Monoclinic Rb2SeBr4I2 from first principles

Rb2SeBr4I2 was modelled from K2TeBr4I2 (C2/m) by replacing K by Rb, then replacing Te by Se.

We optimised the atoms and lattice with plane-wave r2SCAN in our DFT code, keeping the symmetry. We then ran G0W0@HSE06 (VASP) on the result. For comparison we relaxed it with PBEsol (our DFT code).

Computing times, on virtual CPUs of a shared AMD EPYC server
Method | k-points | One run
r2SCAN (our DFT code) | 4×4×4 | 77 s on 1 CPU
PBEsol (our DFT code) | 4×4×4 | 49 s on 1 CPU
r2SCAN+D4+SOC (our DFT code) | 4×4×4 | 85 s on 2 CPUs
SCAN (GPAW) | 4×4×4 | not given
DD-r2SCANH (VASP) | 2×2×2 | not given
HSE06 (VASP) | 2×2×2 | not given
G0W0@HSE06 (VASP) | 2×2×2 | not given
evGW0@r2SCAN (VASP) | 2×2×2 | not given
One run is the wall time to compute the 9-atom cell from scratch, at fixed geometry with those k-points, plus any analysis of its bands, orbitals and charges, which differs between methods. One run of DD-r2SCANH (VASP) leaves out the run for its permittivity. Semilocal runs correct the energies, forces and stresses of HSE06 (VASP) for a coarse k-mesh, and a single run's time leaves them out.

The G0W0@HSE06 gap is rough, as its basis and k-mesh aren't fully converged. Spin-orbit coupling is left out of the properties listed below, though the crystal holds I. The formation energy's elemental references include the Br2 molecule and the I2 molecule.

The crystal is monoclinic (C2/m). Its primitive cell in fractional coordinates:
a, b, c = 7.715, 7.715, 7.823 Å; α, β, γ = 119.93°, 119.93°, 60.23°
Rb 0.251 0.251 0.7685
Rb 0.749 0.749 0.2315
Br 0.7812 0.255 0.7843
Br 0.2188 0.745 0.2157
Br 0.745 0.2188 0.2157
Br 0.255 0.7812 0.7843
Se 0 0 0
I 0.2568 0.2568 0.2913
I 0.7432 0.7432 0.7087

Method | Band gap (eV) | Formation energy (eV/atom) | Volume per atom (Å³) | Mean static permittivity
r2SCAN | 1.48 | −1.087 | 36.69 | 9.1
G0W0@HSE06 | 2.82 | n/a | n/a | n/a
PBEsol | 1.12 | −1.022 | 34.71 | 10.3

In r2SCAN the gap is indirect; the valence edge is mainly I p and Br p; the conduction edge is mainly Se p and I p. The self-consistent evGW0@r2SCAN in the program VASP gives a band gap of 2.80 eV. BEEF-vdW in the program VASP disagrees on the volume per atom, giving 39.87 Å³.

At 0 K, r2SCAN finds no imaginary vibration at the zone centre, though PBEsol finds almost no stiffness against one strain.